Relaxed structures: SiGe

One point defect at a time was put into SiGe: Si vacancy; Ge vacancy. The perfect cell has 54 atoms. Its lattice was held, and the atoms relaxed.

A neutral Si vacancy in SiGe (F-43m), 54-atom cell, spin-polarized, relaxed in r2SCAN (our DFT code):
{"group": "F-43m", "cell": {"a": 16.636}, "sites": [["Ge", "4c", 0.25, 0.25, 0.25], ["Ge", "16e", 0.079, 0.079, 0.921], ["Ge", "16e", 0.0832, 0.4168, 0.9168], ["Ge", "24g", 0.0837, 0.25, 0.75], ["Ge", "48h", 0.0835, 0.0835, 0.2498], ["Si", "16e", 0.1666, 0.1666, 0.6666], ["Si", "16e", 0.1667, 0.1667, 0.3333], ["Si", "24f", 0, 0, 0.333], ["Si", "48h", 0, 0.1651, 0.8349]]}

A neutral Si vacancy in SiGe (F-43m), 54-atom cell, spin-polarized, relaxed in PBE (GPAW):
{"group": "F-43m", "cell": {"a": 16.837}, "sites": [["Ge", "4c", 0.25, 0.25, 0.25], ["Ge", "16e", 0.0777, 0.0777, 0.9223], ["Ge", "16e", 0.0831, 0.0831, 0.5831], ["Ge", "24g", 0.0837, 0.25, 0.75], ["Ge", "48h", 0.0835, 0.0835, 0.2497], ["Si", "16e", 0.1666, 0.1666, 0.6666], ["Si", "16e", 0.1667, 0.1667, 0.3333], ["Si", "24f", 0, 0, 0.3329], ["Si", "48h", 0.0002, 0.1649, 0.8351]]}

A neutral Si vacancy in SiGe (F-43m), 54-atom cell, spin-polarized, relaxed in r2SCAN+rVV10 (our DFT code):
{"group": "F-43m", "cell": {"a": 16.595}, "sites": [["Ge", "4b", 0, 0, 0.5], ["Ge", "16e", 0.1669, 0.1669, 0.8331], ["Ge", "16e", 0.1718, 0.3282, 0.3282], ["Ge", "24f", 0, 0, 0.1664], ["Ge", "48h", 0.0002, 0.1665, 0.3335], ["Si", "16e", 0.0833, 0.0833, 0.5833], ["Si", "16e", 0.0834, 0.0834, 0.9166], ["Si", "24g", 0.083, 0.25, 0.75], ["Si", "48h", 0.0851, 0.0851, 0.2499]]}

A neutral Ge vacancy in SiGe (F-43m), 54-atom cell, spin-polarized, relaxed in r2SCAN (our DFT code):
{"group": "F-43m", "cell": {"a": 16.636}, "sites": [["Ge", "16e", 0.1666, 0.1666, 0.3334], ["Ge", "16e", 0.1667, 0.1667, 0.6667], ["Ge", "24f", 0, 0, 0.333], ["Ge", "48h", 0.0002, 0.1648, 0.1648], ["Si", "4d", 0.25, 0.25, 0.75], ["Si", "16e", 0.0776, 0.0776, 0.0776], ["Si", "16e", 0.0832, 0.0832, 0.4168], ["Si", "24g", 0.0837, 0.25, 0.25], ["Si", "48h", 0.0834, 0.0834, 0.7503]]}

A neutral Ge vacancy in SiGe (F-43m), 54-atom cell, spin-polarized, relaxed in PBE (GPAW):
{"group": "F-43m", "cell": {"a": 16.837}, "sites": [["Ge", "16e", 0.1666, 0.1666, 0.3334], ["Ge", "16e", 0.1667, 0.1667, 0.6667], ["Ge", "24f", 0, 0, 0.3329], ["Ge", "48h", 0.0004, 0.1645, 0.1645], ["Si", "4d", 0.25, 0.25, 0.75], ["Si", "16e", 0.0761, 0.0761, 0.0761], ["Si", "16e", 0.0831, 0.0831, 0.4169], ["Si", "24g", 0.0837, 0.25, 0.25], ["Si", "48h", 0.0835, 0.0835, 0.7504]]}

A neutral Ge vacancy in SiGe (F-43m), 54-atom cell, spin-polarized, relaxed in r2SCAN+rVV10 (our DFT code):
{"group": "F-43m", "cell": {"a": 16.595}, "sites": [["Ge", "16e", 0.1666, 0.1666, 0.3334], ["Ge", "16e", 0.1667, 0.1667, 0.6667], ["Ge", "24f", 0, 0, 0.333], ["Ge", "48h", 0.0003, 0.1646, 0.1646], ["Si", "4d", 0.25, 0.25, 0.75], ["Si", "16e", 0.0767, 0.0767, 0.0767], ["Si", "16e", 0.0831, 0.0831, 0.4169], ["Si", "24g", 0.0837, 0.25, 0.25], ["Si", "48h", 0.0834, 0.0834, 0.7503]]}
